Relaxed structures: ZrSnS2Te2

One point defect at a time was put into ZrSnS2Te2: Sn-on-S antisite (next to 3 Zr); Zr vacancy; Sn-on-Te antisite (next to 3 Sn). The perfect cell has 24 atoms. Its lattice was held, and the atoms relaxed.

A neutral Sn-on-S antisite (next to 3 Zr) in ZrSnS2Te2 (P3m1), 24-atom cell, relaxed in PBE+D3(BJ) (VASP):
{"group": "P3m1", "cell": {"a": 7.658, "c": 12.354}, "sites": [["S", "1a", 0, 0, 0.7299], ["S", "3d", 0.017, 0.5085, 0.7162], ["S", "3d", 0.3291, 0.1645, 0.5065], ["Sn", "1b", "1/3", "2/3", 0.5934], ["Sn", "1c", "2/3", "1/3", 0.8565], ["Sn", "3d", 0.1656, 0.3312, 0.8468], ["Te", "1b", "1/3", "2/3", 0.0002], ["Te", "1c", "2/3", "1/3", 0.245], ["Te", "3d", 0.1709, 0.3417, 0.251], ["Te", "3d", 0.3307, 0.1654, 0.0033], ["Zr", "1a", 0, 0, 0.4], ["Zr", "3d", 0.5079, 0.0158, 0.4011]]}

A neutral Zr vacancy in ZrSnS2Te2 (P3m1), 24-atom cell, relaxed in PBE+D3(BJ) (VASP) (doubtful: the cell, or its vacuum, may be too small for this result):
{"group": "P3m1", "cell": {"a": 7.658, "c": 12.354}, "sites": [["S", "1a", 0, 0, 0.7207], ["S", "1b", "1/3", "2/3", 0.525], ["S", "3d", 0.3072, 0.1536, 0.5047], ["S", "3d", 0.5035, 0.0071, 0.7215], ["Sn", "1c", "2/3", "1/3", 0.8408], ["Sn", "3d", 0.1657, 0.3315, 0.8358], ["Te", "1b", "1/3", "2/3", 0.987], ["Te", "1c", "2/3", "1/3", 0.267], ["Te", "3d", 0.1999, 0.3998, 0.2589], ["Te", "3d", 0.3311, 0.1656, 0.9943], ["Zr", "3d", 0.5058, 0.0115, 0.4357]]}

A neutral Sn-on-Te antisite (next to 3 Sn) in ZrSnS2Te2 (P3m1), 24-atom cell, relaxed in PBE+D3(BJ) (VASP):
24
Lattice="3.8289 -6.6318 0 -7.6577 0 0 0 0 -12.3541" pbc="T T T"
Sn 1.811 -5.57 -10.518
Sn -0.094 -2.271 -10.518
Sn -3.909 -2.252 -10.409
Sn -2.135 -5.649 -9.982
S -0.069 -4.456 -9.074
S -2.031 -1.167 -9.034
S -4.026 -4.345 -8.844
S -5.781 -1.307 -8.844
S 0.041 -6.576 -6.291
S -1.85 -3.3 -6.291
S 1.889 -3.325 -6.29
S -0.009 0 -6.325
Zr -3.808 -4.397 -5.119
Zr -5.716 -1.092 -5.119
Zr 0.048 -4.388 -4.984
Zr -1.912 -1.099 -5.037
Te -1.911 -5.52 -3.206
Te -3.833 -2.208 -3.181
Te 1.976 -5.517 -3.1
Te 0.035 -2.155 -3.1
Sn -3.103 -6.208 -0.326
Te -2.094 -3.383 -0.123
Te -5.694 -3.282 -0.11
Te -3.981 -0.114 -0.123
